Relaxed structures from a DFT study of As on O's site in HfSiO4 (I41/amd)

They can include metastable forms and reference structures, such as a clean host or a free molecule. Learned potentials proposed many of the starting structures, and made any amorphous part.

A periodic cell (AsHf42O167Si42, charge +4, atomic moments summing to 0.7 μB), relaxed in r2SCAN:
252
Lattice="-13.1625 0 5.9708 -6.5812 -13.1625 0 3.2906 3.2906 14.927" pbc="T T T"
O -4.511 -8.224 0.314
Si -3.281 -4.957 0.74
O -6.546 -10.261 1.239
As -1.17 0.182 1.687
O -10.073 -12.707 1.823
O -3.284 -6.165 1.825
O -3.281 -3.735 1.83
Si -6.577 -4.904 2.232
Hf -3.46 -1.74 2.279
O -7.82 -8.057 2.571
O -5.371 -8.132 2.597
O -5.417 -1.653 2.66
O -1.23 -1.411 2.728
Si -6.467 -10.719 2.76
O -7.783 -11.732 3.102
O -11.998 -11.5 3.338
O -7.783 -4.962 3.323
O -5.367 -4.956 3.322
Si -6.612 -8.119 3.627
Hf -3.289 -4.985 3.745
Hf -9.87 -4.932 3.724
Si -6.635 -1.642 3.743
Hf -10.011 -11.485 3.765
O -6.671 -9.731 4.125
O -9.825 -9.442 4.138
O -9.869 -7.009 4.145
O -3.316 -7.039 4.144
O -9.837 -2.863 4.138
O -3.285 -2.86 4.13
O -3.313 -0.426 4.122
O -13.17 -9.47 4.807
O -13.161 -7.053 4.8
O -6.59 -2.869 4.803
O -6.59 -0.426 4.812
O -6.585 -7.15 4.888
O 0.083 -0.465 4.859
Hf -13.212 -11.526 5.246
Si -9.844 -8.225 5.226
Hf -13.159 -5.034 5.183
Hf -6.584 -4.915 5.221
Si -9.79 -1.645 5.203
Si -3.269 -1.638 5.221
Hf -6.502 -11.673 5.382
O -15.29 -11.512 5.632
O -11.077 -11.506 5.632
O -8.624 -11.534 5.571
O -11.093 -4.932 5.637
O -8.649 -4.947 5.632
O -4.515 -4.947 5.629
O -2.084 -4.947 5.623
O -17.755 -11.57 5.687
O -15.238 -8.252 6.3
O -8.606 -8.265 6.288
O -4.57 -8.29 6.288
O -11.064 -8.244 6.3
O -11.015 -1.67 6.284
O -8.606 -1.649 6.308
O -4.483 -1.642 6.295
O -2.038 -1.637 6.281
Hf -12.967 -1.917 6.596
Si -16.495 -11.541 6.727
Si -9.831 -11.518 6.695
Hf -13.156 -8.271 6.704
Si -9.868 -4.947 6.712
Si -3.295 -4.939 6.712
Hf -6.541 -1.637 6.723
Hf -6.588 -8.128 6.857
O -13.167 -10.323 7.121
O -6.57 -10.289 7.06
O -13.155 -6.213 7.111
O -6.581 -6.113 7.148
O -13.183 -3.802 7.142
O -6.571 -3.703 7.116
O -6.574 0.426 7.124
O 0.025 0.436 7.179
O -16.501 -10.322 7.803
O -9.829 -10.302 7.772
O -9.857 -6.169 7.784
O -3.312 -6.16 7.782
O -9.873 -3.726 7.79
O -3.283 -3.716 7.783
O -9.85 0.398 7.795
O -3.243 0.429 7.769
Si -13.138 -11.529 8.211
Si -6.564 -11.463 8.229
Hf -16.434 -8.237 8.188
Hf -9.892 -8.237 8.212
Hf -3.282 -8.227 8.206
Si -13.163 -5.037 8.219
Si -6.58 -4.888 8.224
Hf -9.795 -1.664 8.227
Hf -3.271 -1.641 8.21
O -14.386 -8.258 8.616
O -11.954 -8.257 8.612
O -11.954 -1.682 8.57
O -7.765 -1.646 8.63
O -5.34 -1.632 8.618
O -1.196 -1.647 8.621
O -7.797 -8.212 8.651
O -5.377 -8.209 8.652
O -18.475 -11.648 9.306
O -14.356 -11.527 9.285
O -11.918 -11.52 9.277
O -14.386 -4.991 9.279
O -11.944 -4.986 9.28
O -7.8 -4.911 9.291
O -5.364 -4.909 9.291
O -1.199 1.7 9.289
O 1.232 1.702 9.297
Hf -16.385 -11.545 9.711
Hf -9.855 -11.513 9.692
Si -13.169 -8.256 9.695
Si -6.588 -8.213 9.742
Hf -9.868 -4.952 9.702
Hf -3.292 -4.918 9.688
Si -13.071 -1.659 9.737
Si -6.546 -1.636 9.709
Si 0.013 -1.634 9.716
O -16.502 -9.469 10.105
O -9.883 -9.444 10.101
O -9.892 -7.017 10.105
O -3.308 -6.993 10.106
O -9.873 -2.868 10.107
O -3.276 -2.846 10.111
O -9.87 -0.448 10.119
O -3.265 -0.414 10.101
O -13.187 -2.902 10.734
O -13.17 -9.462 10.78
O -6.582 -9.429 10.815
O -13.176 -7.036 10.771
O -6.589 -6.994 10.803
O -6.562 -2.85 10.784
O -6.56 -0.42 10.782
O 0.019 -0.408 10.786
Si -16.494 -8.259 11.194
Si -9.897 -8.231 11.185
Si -3.315 -8.207 11.171
Hf -13.162 -4.985 11.19
Hf -6.585 -4.91 11.198
Si -9.863 -1.664 11.205
Si -3.276 -1.626 11.188
Hf -6.549 1.64 11.203
Hf 0.014 1.653 11.218
O -17.646 -11.524 11.646
O -15.22 -11.524 11.604
O -11.095 -4.936 11.598
O -8.66 -4.942 11.605
O -4.511 -4.917 11.6
O -2.073 -4.92 11.596
O -4.485 1.658 11.603
O -2.045 1.661 11.617
O 2.081 1.695 11.642
O -15.275 -8.242 12.27
O -11.107 -8.232 12.272
O -8.675 -8.227 12.257
O -4.512 -8.206 12.291
O -11.09 -1.669 12.275
O -8.648 -1.651 12.277
O -4.492 -1.62 12.27
O -2.062 -1.613 12.273
Hf -13.184 -8.242 12.677
Hf -6.633 -8.21 12.666
Si -9.879 -4.934 12.68
Si -3.291 -4.889 12.658
Hf -13.146 -1.71 12.743
Hf -6.571 -1.637 12.687
Hf 0.006 -1.646 12.694
Si -9.828 1.642 12.711
Si -3.272 1.67 12.681
O -13.168 -10.301 13.1
O -13.173 -6.167 13.088
O -6.567 -6.159 13.109
O -13.165 -3.743 13.086
O -6.588 -3.716 13.091
O -6.575 0.434 13.099
O 0.062 0.447 13.134
O -6.556 -10.269 13.157
O -3.287 -3.683 13.748
O -16.43 -10.3 13.779
O -9.857 -10.283 13.77
O -9.887 -6.149 13.761
O -3.294 -6.106 13.758
O -9.876 -3.72 13.763
O -9.856 0.425 13.781
O -3.283 0.461 13.771
Hf -3.273 -8.117 14.061
Hf -9.913 -8.209 14.166
Si -13.17 -4.957 14.175
Si -6.589 -4.928 14.17
Hf -9.853 -1.651 14.185
Hf -3.285 -1.593 14.161
Si -6.588 1.648 14.178
Si 0.035 1.66 14.211
O -14.394 -8.223 14.586
O -11.963 -8.23 14.59
O -7.808 -8.16 14.55
O -11.938 -1.651 14.599
O -7.791 -1.632 14.589
O -5.355 -1.628 14.59
O -1.204 -1.634 14.589
O -5.317 -8.236 14.717
O -14.386 -4.94 15.249
O -5.366 -4.931 15.238
O -11.955 -4.939 15.253
O -7.801 -4.929 15.257
O -7.799 1.646 15.266
O -1.192 1.621 15.285
O -5.371 1.659 15.255
O 1.273 1.672 15.332
Hf -3.294 -4.817 15.607
Hf -3.326 1.667 15.649
Si -13.18 -8.221 15.668
Si -6.661 -8.156 15.667
Hf -9.887 -4.931 15.659
Si -6.576 -1.623 15.665
Hf -9.86 1.65 15.681
O -3.274 -2.804 16.047
O -16.465 -9.431 16.086
O -9.871 -9.438 16.087
O -9.885 -7.008 16.081
O -9.867 -2.861 16.078
O -9.872 -0.416 16.107
O -3.287 -0.387 16.097
O -13.177 -7.008 16.749
O -6.591 -2.84 16.746
O -13.185 -9.433 16.754
O -6.601 -6.992 16.783
O -13.161 -2.849 16.762
O -6.579 -0.416 16.755
Hf -6.616 -4.884 17.145
Si -9.912 -8.219 17.158
Hf -13.166 -4.929 17.155
Si -9.867 -1.65 17.162
Hf -6.59 1.653 17.156
O -11.097 -4.955 17.569
O -8.66 -4.953 17.576
O -8.649 1.697 17.599
O -4.534 1.666 17.575
O -15.265 -8.197 18.242
O -11.116 -8.23 18.246
O -8.652 -1.674 18.246
O -11.077 -1.666 18.252
Hf -13.161 -8.224 18.638
Si -9.882 -4.973 18.642
Si -9.86 1.694 18.671
O -13.187 -6.166 19.069
O -13.15 -3.721 19.068
O -6.563 2.873 19.076
O -9.822 0.406 19.7
O -9.846 2.868 19.835
Si -13.161 -4.943 20.139
O -11.926 -1.658 20.571

A periodic cell (AsHf42O167Si42, charge -1), relaxed in r2SCAN:
252
Lattice="-13.1625 0 5.9708 -6.5812 -13.1625 0 3.2906 3.2906 14.927" pbc="T T T"
O -4.499 -8.186 0.335
Si -3.291 -4.95 0.743
O -6.497 -10.078 1.232
As -7.035 -12.84 1.283
O -9.96 -12.732 1.817
O -3.276 -6.166 1.823
O -3.332 -3.752 1.841
Si -6.581 -4.896 2.246
Hf -3.251 -1.67 2.224
Si -6.583 -11.173 2.418
O -5.347 -1.643 2.647
O -7.8 -8.161 2.693
O -5.348 -8.128 2.695
O -1.275 -1.976 2.742
O -11.951 -11.502 3.332
O -7.802 -4.907 3.317
O -5.371 -4.926 3.329
O -5.342 -11.254 3.468
O -7.798 -11.105 3.527
Hf -9.863 -11.5 3.748
Hf -9.869 -4.942 3.724
Hf -3.299 -4.931 3.734
Si -6.561 -1.642 3.725
Si -6.573 -8.158 3.763
O -9.846 -2.873 4.125
O -3.237 -0.427 4.132
O -9.926 -9.43 4.158
O -9.878 -7.004 4.155
O -3.275 -6.998 4.16
O -3.359 -2.875 4.168
O -0.013 -0.42 4.746
O -13.166 -9.471 4.809
O -13.159 -7.054 4.804
O -6.596 -6.946 4.84
O -6.57 -2.85 4.813
O -6.569 -0.428 4.807
O -6.531 -9.338 4.894
Hf -13.174 -11.535 5.226
Si -9.885 -8.22 5.236
Hf -13.164 -5.025 5.2
Hf -6.582 -4.911 5.238
Si -9.839 -1.662 5.207
Si -3.288 -1.641 5.217
Hf -6.585 -11.468 5.275
O -17.666 -11.479 5.594
O -11.099 -11.528 5.644
O -11.09 -4.957 5.632
O -8.657 -4.928 5.64
O -4.512 -4.942 5.65
O -2.073 -4.92 5.645
O -15.246 -11.537 5.658
O -8.668 -11.547 5.692
O -15.233 -8.248 6.3
O -11.097 -8.23 6.319
O -8.666 -8.224 6.312
O -4.491 -8.2 6.325
O -11.053 -1.731 6.281
O -2.074 -1.655 6.3
O -8.636 -1.636 6.297
O -4.501 -1.614 6.306
Hf -13.1 -1.926 6.614
Si -16.49 -11.517 6.718
Si -9.895 -11.528 6.737
Hf -13.169 -8.282 6.722
Hf -6.579 -8.201 6.732
Si -9.875 -4.944 6.716
Si -3.291 -4.932 6.72
Hf -6.575 -1.643 6.719
O -13.163 -10.329 7.136
O -13.169 -6.256 7.148
O -6.585 -6.139 7.148
O -13.157 -3.89 7.099
O -6.579 -3.71 7.139
O -6.583 0.413 7.139
O -0.001 0.42 7.13
O -6.588 -10.298 7.15
O -16.471 -10.298 7.8
O -9.892 -10.307 7.811
O -9.875 -6.161 7.796
O -3.282 -6.146 7.801
O -9.864 -3.735 7.802
O -3.299 -3.717 7.8
O -9.931 0.429 7.803
O -3.318 0.424 7.821
Si -13.17 -11.537 8.22
Hf -16.458 -8.226 8.22
Hf -9.877 -8.232 8.215
Hf -3.286 -8.227 8.207
Si -13.167 -5.05 8.23
Si -6.582 -4.925 8.22
Hf -9.893 -1.653 8.209
Hf -3.29 -1.645 8.209
Si -0.002 1.632 8.213
O -14.382 -8.257 8.631
O -11.946 -8.259 8.639
O -7.802 -8.23 8.629
O -5.365 -8.228 8.628
O -11.929 -1.827 8.627
O -5.367 -1.652 8.625
O -1.22 -1.651 8.615
O -7.806 -1.646 8.625
O -14.387 -11.525 9.292
O -11.954 -11.526 9.299
O -14.38 -4.984 9.303
O -11.947 -4.985 9.296
O -7.799 -4.93 9.295
O -5.364 -4.929 9.294
O -1.219 1.631 9.29
O 1.221 1.634 9.278
Hf -16.464 -11.505 9.725
Si -13.167 -8.244 9.711
Si -6.583 -8.234 9.705
Hf -9.872 -4.937 9.703
Hf -3.29 -4.937 9.701
Si -13.171 -1.692 9.676
Si 0 -1.657 9.688
Si -6.588 -1.648 9.7
Hf -3.293 1.644 9.708
O -16.429 -9.431 10.135
O -9.87 -9.445 10.121
O -9.871 -7.013 10.115
O -3.291 -7.015 10.099
O -9.853 -2.87 10.126
O -3.29 -2.86 10.114
O -9.898 -0.431 10.11
O -3.288 -0.428 10.118
O -13.166 -9.456 10.793
O -6.586 -9.456 10.776
O -13.165 -7.025 10.788
O -6.586 -7.01 10.775
O -13.112 -2.864 10.832
O -6.583 -2.861 10.783
O -6.582 -0.431 10.778
O 0.005 -0.441 10.764
Si -16.443 -8.213 11.207
Si -9.874 -8.227 11.196
Si -3.286 -8.239 11.17
Hf -13.163 -4.936 11.207
Hf -6.585 -4.934 11.198
Si -9.872 -1.644 11.192
Si -3.291 -1.644 11.193
Hf -6.578 1.64 11.197
Hf 0.008 1.637 11.189
O -15.225 -11.527 11.615
O -11.09 -4.945 11.609
O -8.661 -4.937 11.602
O -4.506 -4.923 11.601
O -2.074 -4.927 11.6
O -4.503 1.647 11.607
O -2.072 1.657 11.604
O -17.657 -11.54 11.653
O -4.51 -8.234 12.232
O -15.227 -8.223 12.287
O -11.091 -8.226 12.272
O -8.662 -8.226 12.277
O -11.079 -1.635 12.28
O -8.652 -1.637 12.269
O -4.508 -1.632 12.269
O -2.072 -1.642 12.267
Hf -13.158 -8.229 12.692
Hf -6.589 -8.216 12.685
Si -9.872 -4.942 12.684
Si -3.29 -4.911 12.681
Hf -0.003 -1.658 12.671
Hf -13.159 -1.649 12.666
Hf -6.58 -1.645 12.683
Si -9.851 1.635 12.703
Si -3.285 1.656 12.684
O -13.147 -10.303 13.101
O -6.543 -10.317 13.114
O -13.162 -6.154 13.101
O -6.615 -6.119 13.066
O -13.163 -3.722 13.115
O -6.577 -3.705 13.104
O -6.568 0.427 13.096
O -0.033 0.41 13.053
O -3.289 -3.675 13.742
O -16.434 -10.305 13.769
O -9.872 -10.293 13.764
O -9.873 -6.155 13.766
O -3.292 -6.106 13.768
O -9.868 -3.725 13.758
O -9.842 0.42 13.783
O -3.284 0.438 13.758
Hf -3.304 -8.2 14.118
Hf -9.867 -8.227 14.185
Si -13.162 -4.941 14.185
Si -6.582 -4.929 14.177
Hf -9.87 -1.656 14.176
Hf -3.288 -1.617 14.177
Si -6.563 1.642 14.175
Si 0.002 1.599 14.165
O -5.448 -8.057 14.48
O -14.374 -8.229 14.597
O -11.944 -8.226 14.592
O -7.821 -8.226 14.604
O -11.943 -1.658 14.585
O -7.794 -1.656 14.588
O -5.361 -1.638 14.59
O -1.213 -1.647 14.584
O 1.205 1.426 15.23
O -7.781 1.64 15.245
O -1.219 1.642 15.239
O -14.378 -4.945 15.262
O -11.944 -4.945 15.261
O -7.797 -4.944 15.258
O -5.367 -4.916 15.259
O -5.349 1.64 15.257
Si -13.156 -8.231 15.674
Si -6.569 -8.218 15.663
Hf -9.868 -4.949 15.666
Hf -3.285 -4.852 15.658
Si -6.578 -1.653 15.667
Hf -9.859 1.626 15.659
Hf -3.27 1.663 15.675
O -16.451 -9.458 16.068
O -9.879 -9.44 16.093
O -9.878 -7.012 16.092
O -9.872 -2.884 16.071
O -3.292 -2.807 16.082
O -9.87 -0.458 16.078
O -3.283 -0.397 16.088
O -13.15 -9.453 16.745
O -13.168 -2.873 16.741
O -6.574 -2.867 16.75
O -6.581 -0.436 16.743
O -13.152 -7.014 16.751
O -6.558 -7.009 16.762
Si -9.87 -8.226 17.174
Hf -13.161 -4.946 17.166
Hf -6.57 -4.94 17.174
Si -9.87 -1.674 17.155
Hf -6.564 1.639 17.15
O -11.08 1.593 17.539
O -8.638 1.589 17.524
O -11.086 -4.955 17.575
O -8.653 -4.95 17.571
O -4.492 1.649 17.58
O -15.215 -8.232 18.192
O -11.089 -1.695 18.231
O -8.651 -1.699 18.23
O -11.09 -8.234 18.252
Si -9.868 -4.974 18.648
Si -9.852 1.602 18.604
Hf -13.167 -8.232 18.662
O -13.162 -6.151 19.068
O -13.158 -3.727 19.063
O -6.578 2.849 19.063
O -9.844 0.337 19.645
O -9.827 2.818 19.639
Si -13.16 -4.937 20.151
O -11.947 -1.671 20.555

A periodic cell (AsHf42O167Si42, charge -1), relaxed in r2SCAN:
252
Lattice="-13.1625 0 5.9708 -6.5812 -13.1625 0 3.2906 3.2906 14.927" pbc="T T T"
O -4.503 -8.206 0.331
Si -3.29 -4.946 0.742
O -6.658 -10.077 1.226
O -9.807 -12.732 1.83
O -3.285 -6.161 1.823
O -3.301 -3.735 1.827
Si -6.579 -4.895 2.245
Hf -3.263 -1.654 2.236
Si -6.586 -11.165 2.419
O -5.361 -8.16 2.692
O -7.811 -8.133 2.693
O -1.234 -1.838 2.661
O -5.351 -1.633 2.652
O -11.933 -11.522 3.312
O -7.799 -4.913 3.315
O -5.364 -4.913 3.321
O -7.824 -11.238 3.472
O -5.368 -11.106 3.522
Hf -9.869 -4.945 3.72
Hf -3.295 -4.933 3.732
Si -6.57 -1.638 3.726
Hf -9.865 -11.506 3.756
Si -6.588 -8.157 3.762
O -9.835 -2.879 4.1
O -3.262 -0.43 4.14
O -9.903 -9.433 4.157
O -9.889 -7.005 4.157
O -3.286 -6.999 4.155
O -3.314 -2.868 4.156
O 0.011 -0.418 4.742
O -13.161 -9.475 4.802
O -13.163 -7.056 4.804
O -6.574 -6.942 4.836
O -6.577 -2.852 4.807
O -6.572 -0.427 4.81
O -6.625 -9.335 4.894
Hf -13.169 -11.537 5.228
Si -9.885 -8.222 5.236
Hf -13.162 -5.027 5.199
Hf -6.582 -4.908 5.236
Si -9.865 -1.689 5.211
Si -3.293 -1.644 5.224
Hf -6.585 -11.466 5.273
O -17.591 -11.36 5.528
O -15.214 -11.526 5.649
O -11.098 -11.525 5.646
O -11.09 -4.955 5.634
O -8.658 -4.937 5.635
O -4.509 -4.929 5.644
O -2.075 -4.934 5.642
O -8.67 -11.536 5.687
O -15.237 -8.25 6.301
O -11.102 -8.242 6.314
O -8.675 -8.208 6.323
O -4.5 -8.22 6.312
O -11.068 -1.857 6.276
O -8.645 -1.653 6.285
O -4.512 -1.638 6.303
O -2.084 -1.637 6.31
Hf -13.211 -1.932 6.611
Si -16.467 -11.512 6.706
Si -9.895 -11.525 6.738
Hf -13.169 -8.285 6.721
Hf -6.589 -8.2 6.731
Si -9.872 -4.952 6.716
Si -3.291 -4.934 6.719
Hf -6.591 -1.643 6.721
O -13.163 -10.328 7.138
O -6.59 -10.298 7.148
O -13.162 -6.258 7.148
O -6.582 -6.139 7.145
O -13.172 -3.893 7.099
O -6.582 -3.714 7.138
O -6.58 0.411 7.145
O -0.008 0.42 7.127
As -19.342 -12.843 7.255
O -16.478 -10.303 7.805
O -9.89 -10.306 7.814
O -9.884 -6.17 7.795
O -3.291 -6.15 7.796
O -9.83 -3.757 7.816
O -3.291 -3.719 7.799
O -9.807 0.426 7.786
O -3.321 0.424 7.817
Si -13.174 -11.537 8.223
Hf -16.461 -8.231 8.22
Hf -9.88 -8.232 8.218
Hf -3.287 -8.231 8.204
Si -13.161 -5.052 8.231
Si -6.579 -4.927 8.221
Hf -9.904 -1.675 8.195
Hf -3.298 -1.646 8.211
Si -0.008 1.632 8.209
O -14.384 -8.254 8.629
O -11.947 -8.262 8.641
O -7.801 -8.226 8.629
O -5.364 -8.226 8.627
O -7.809 -1.657 8.619
O -5.371 -1.656 8.627
O -1.222 -1.65 8.616
O -11.886 -1.971 8.707
O -14.384 -11.511 9.303
O -11.955 -11.527 9.3
O -14.38 -4.981 9.298
O -11.945 -4.988 9.301
O -7.79 -4.946 9.302
O -5.36 -4.929 9.293
O -1.224 1.63 9.288
O 1.215 1.633 9.273
Hf -16.472 -11.502 9.716
Si -13.169 -8.244 9.711
Si -6.582 -8.231 9.705
Hf -9.864 -4.939 9.704
Hf -3.287 -4.938 9.7
Si -13.152 -1.692 9.674
Si -6.595 -1.654 9.698
Si -0.002 -1.655 9.689
Hf -3.3 1.643 9.709
O -16.407 -9.43 10.131
O -9.863 -9.448 10.128
O -9.866 -7.016 10.119
O -3.286 -7.016 10.097
O -9.804 -2.882 10.139
O -3.291 -2.862 10.115
O -9.925 -0.432 10.099
O -3.292 -0.429 10.117
O -13.166 -9.453 10.797
O -6.589 -9.455 10.774
O -13.168 -7.024 10.788
O -6.583 -7.014 10.783
O -13.204 -2.863 10.832
O -6.588 -2.865 10.783
O -6.591 -0.435 10.776
O 0 -0.441 10.77
Si -16.444 -8.215 11.205
Si -9.865 -8.228 11.202
Si -3.29 -8.24 11.168
Hf -13.165 -4.937 11.205
Hf -6.58 -4.941 11.199
Si -9.875 -1.645 11.185
Si -3.294 -1.645 11.193
Hf -6.585 1.639 11.194
Hf -0.003 1.636 11.18
O -15.235 -11.531 11.609
O -8.651 -4.959 11.612
O -11.088 -4.936 11.609
O -4.503 -4.927 11.6
O -2.071 -4.926 11.598
O -4.51 1.646 11.609
O -2.078 1.646 11.604
O 2.066 1.59 11.554
O -17.665 -11.555 11.657
O -4.522 -8.233 12.221
O -15.231 -8.216 12.288
O -11.083 -8.225 12.277
O -8.65 -8.225 12.285
O -11.09 -1.657 12.269
O -8.66 -1.618 12.27
O -4.511 -1.633 12.268
O -2.076 -1.638 12.269
Hf -13.156 -8.232 12.691
Hf -6.572 -8.228 12.692
Si -9.87 -4.944 12.684
Si -3.286 -4.911 12.679
Hf -0.004 -1.655 12.675
Hf -13.169 -1.649 12.665
Hf -6.586 -1.647 12.679
Si -9.856 1.629 12.701
Si -3.292 1.653 12.684
O -13.157 -10.306 13.101
O -6.574 -10.313 13.091
O -13.158 -6.155 13.1
O -6.577 -6.145 13.098
O -13.161 -3.723 13.113
O -6.585 -3.718 13.094
O -6.576 0.424 13.097
O -0.023 0.416 13.077
O -3.289 -3.676 13.741
O -16.436 -10.308 13.766
O -9.873 -10.294 13.762
O -9.874 -6.157 13.768
O -3.285 -6.106 13.766
O -9.864 -3.726 13.757
O -9.848 0.417 13.784
O -3.289 0.439 13.762
Hf -3.275 -8.2 14.118
Hf -9.857 -8.227 14.185
Si -13.16 -4.942 14.183
Si -6.581 -4.93 14.179
Hf -9.874 -1.658 14.172
Hf -3.29 -1.618 14.175
Si -6.573 1.64 14.177
Si -0.022 1.627 14.162
O -5.368 -8.181 14.545
O -14.371 -8.233 14.593
O -11.937 -8.232 14.591
O -7.786 -8.242 14.612
O -11.946 -1.654 14.585
O -7.796 -1.664 14.583
O -5.363 -1.645 14.587
O -1.216 -1.639 14.589
O 1.19 1.55 15.234
O -1.227 1.659 15.25
O -14.377 -4.948 15.258
O -11.942 -4.943 15.258
O -7.798 -4.942 15.255
O -5.37 -4.892 15.261
O -7.789 1.638 15.25
O -5.357 1.641 15.255
Si -13.154 -8.236 15.671
Si -6.541 -8.225 15.672
Hf -9.866 -4.946 15.665
Hf -3.291 -4.85 15.656
Si -6.582 -1.654 15.663
Hf -9.867 1.624 15.658
Hf -3.286 1.662 15.674
O -16.451 -9.459 16.065
O -9.867 -9.439 16.084
O -9.865 -7.013 16.087
O -9.869 -2.883 16.069
O -3.287 -2.807 16.081
O -9.872 -0.457 16.078
O -3.288 -0.395 16.089
O -13.152 -9.456 16.745
O -13.151 -7.015 16.743
O -13.169 -2.871 16.742
O -6.586 -0.435 16.733
O -6.561 -7.004 16.751
O -6.583 -2.863 16.752
Si -9.86 -8.228 17.167
Hf -13.156 -4.942 17.163
Hf -6.571 -4.937 17.172
Si -9.872 -1.674 17.154
Hf -6.577 1.638 17.158
O -8.653 1.594 17.537
O -8.65 -4.951 17.572
O -11.08 -4.948 17.567
O -4.498 1.661 17.576
O -15.227 -8.236 18.2
O -11.077 -8.236 18.244
O -11.093 -1.701 18.227
O -8.655 -1.692 18.233
Si -9.867 -4.973 18.646
Si -9.88 1.601 18.603
Hf -13.15 -8.221 18.655
O -13.129 -6.128 19.037
O -13.166 -3.715 19.07
O -6.61 2.846 19.083
O -9.891 0.335 19.644
O -9.902 2.818 19.637
Si -13.16 -4.936 20.147
O -11.947 -1.67 20.554

A periodic cell (AsHf16O63Si16, charge -1), relaxed in r2SCAN:
96
Lattice="6.5812 -6.5812 5.9708 6.5812 6.5812 5.9708 -6.5812 -6.5812 5.9708" pbc="T T T"
O -1.261 -1.913 2.704
O 1.256 -1.897 2.695
Si -0.001 -1.683 3.694
Hf 3.279 1.655 3.739
O 3.33 -2.856 4.137
O 3.259 -0.422 4.127
O -0.001 -0.401 4.718
O 0.004 -2.848 4.861
Si 3.294 -1.639 5.207
Hf -0.001 -4.91 5.252
O -4.482 -4.862 5.571
O 4.472 -4.847 5.564
O 4.515 1.626 5.633
O -2.073 -4.941 5.658
O 2.068 -4.94 5.658
O 2.088 1.608 5.678
O 2.079 -1.644 6.28
O 4.508 -1.612 6.29
Hf 6.588 4.651 6.594
Si -3.322 -4.934 6.706
Si 3.318 -4.932 6.705
Hf 0.001 -1.649 6.672
Hf 6.582 -1.599 6.682
Si 3.31 1.622 6.731
O -0.001 -6.144 7.135
O -0.001 -3.718 7.141
O 6.583 2.717 7.099
O 6.592 -3.508 7.194
O 6.581 0.382 7.151
As 6.528 -6.263 7.282
O -3.338 -6.15 7.792
O 3.325 -6.149 7.79
O -3.314 -3.719 7.786
O 3.314 -3.719 7.788
O 3.331 0.409 7.805
O 3.281 2.835 7.805
Hf -3.324 -8.247 8.198
Hf 3.325 -8.25 8.197
Si 0 -4.935 8.211
Hf 3.299 -1.649 8.204
Si 6.581 1.576 8.243
Si 6.582 -4.558 8.412
O -1.223 -8.221 8.608
O 1.224 -8.221 8.608
O -1.221 -1.679 8.564
O 1.224 -1.679 8.563
O 5.354 -1.597 8.668
O 7.811 -1.592 8.669
O -1.224 -4.957 9.275
O 1.225 -4.955 9.276
O 5.364 1.63 9.306
O 7.797 1.631 9.306
O 5.35 -4.566 9.477
O 7.816 -4.582 9.471
Si 0.002 -1.676 9.627
Si 0 -8.236 9.671
Hf 3.304 -4.925 9.709
Si 6.583 -1.584 9.73
Hf 3.286 1.65 9.709
Hf 9.874 1.651 9.708
O 3.244 -9.44 10.112
O 3.327 -7.004 10.096
O 3.267 -2.858 10.097
O 9.894 -2.859 10.094
O 3.26 -0.429 10.13
O 9.909 -0.429 10.133
O 0 -7.007 10.741
O 0.002 -2.942 10.668
O 0.003 -0.471 10.672
O 0 -9.424 10.762
O 6.58 -0.369 10.801
O 6.586 -2.76 10.863
Hf -0.001 -11.508 11.114
Si 3.288 -8.219 11.178
Hf 0.001 -4.992 11.162
Hf 6.582 -4.882 11.249
Si 3.294 -1.659 11.188
Si 9.873 -1.663 11.188
O 2.067 -4.956 11.603
O 4.495 -4.974 11.65
O 2.075 -8.188 12.261
O 4.504 -8.227 12.251
O 2.092 -1.779 12.259
O 11.073 -1.795 12.258
O 4.506 -1.626 12.268
O 8.659 -1.626 12.268
Si 3.271 -4.959 12.701
Hf 6.583 -1.618 12.692
O 6.582 -6.166 13.072
O 6.582 -3.721 13.106
O 3.252 -6.171 13.778
O 3.296 -3.743 13.773
Hf 3.283 -8.23 14.175
Si 6.582 -4.959 14.16
O 5.349 -4.965 15.206
O 7.813 -4.967 15.206
